Magnetic moments of AgCr2ReO8 (I-4)

The starting structure is that of AgBiCr2O8 (I-4), with Bi replaced by Re.

VASP relaxed the atoms and the lattice in PBE+U, with PBE PAW potentials (O, Cr_pv, Ag, Re), a 520 eV cutoff, Gaussian smearing of 0.05 eV, U = 3.7 eV on Cr d and 5×5×5 k-points along the computed cell's own vectors. r2SCAN was run once at that geometry, with no U, from the same starting spins. Its potential for Cr has the 3p shell in the core. The spins are collinear and spin–orbit coupling is left out, so no moment has an orbital part. An atom's moment is the part within a sphere round it, so the atoms' moments needn't add up to the cell's. In a test, such moments on V to Ni lay typically 0.2 to 0.4 μB from measured ordered moments. In a test, a search of spin orders like the one below ended with antiparallel spins for three in four known antiferromagnets, and with parallel ones for seven in eight ferromagnets.

Computing times, on virtual CPUs of a shared Intel Xeon server
Method | k-points | Work | Runs | Total CPU time
PBE+U (VASP) | 5×5×5 | 1 cell of 12 atoms, relaxed | 7 | 2.7 h
r2SCAN (VASP) | 5×5×5 | 1 cell of 12 atoms, fixed geometry | 1 | 14 min
A total includes any relaxation, mostly from another method's geometry, and further runs for band edges, spin states, other properties or references, whose cells and meshes can differ.

A machine-learned potential finds that the relaxed structure, once disturbed, distorts and gains about 87 meV per atom or more. The PBE+U formation energy is against the pure elements, each relaxed by the same method but with no U on Cr. It includes the fitted corrections of Wang et al. (2021) that the Materials Project uses: −0.687 eV for each O and −1.999 eV for each Cr. In a test on known compounds, such values lay typically 0.05 eV per atom from measured enthalpies, and over 0.18 in one case of ten. It doesn't show whether the crystal is stable against other compounds.

The crystal is tetragonal, I-4 (No. 82), with a = 5.018 Å, c = 11.952 Å. These and the sites are of the conventional cell, and the computed one has 12 atoms.

Element | Site | Position | Spin moment in PBE+U (μB) | Spin moment in r2SCAN (μB)
O | 8g | 0.2805, 0.1612, 0.1688 | −0.01 | −0.01
O | 8g | 0.1672, 0.2633, 0.4296 | −0.01 | −0.02
Cr | 2d | 1/2, 0, 1/4 | 0.11 | 0.14
Cr | 2a | 0, 0, 0 | 3.73 | 3.66
Ag | 2c | 0, 1/2, 1/4 | −0.01 | −0.02
Re | 2b | 0, 0, 1/2 | 0.08 | 0.17

Net spin moment of the 12-atom cell: PBE+U gives 4.00 μB, r2SCAN gives 4.00 μB
Formation energy: PBE+U gives −1.619 eV/atom
Volume: PBE+U gives 12.54 Å³ per atom

In PBE+U the state given has parallel spins, and a gap at the computed k-points. Its spins started with sizes of 4 μB on Cr and 1 μB on Re. The crystal was first relaxed from a start with parallel spins, and two other patterns of signs were then tried at that geometry. The first state is the one given. The nearest other had antiparallel spins that cancel, and lay within 1 meV per atom of Cr of it, above or below. So small a difference leaves the true order open. The relaxation kept the symmetry of the atoms and their starting spins. Any distortions of under 0.02 Å were then averaged out.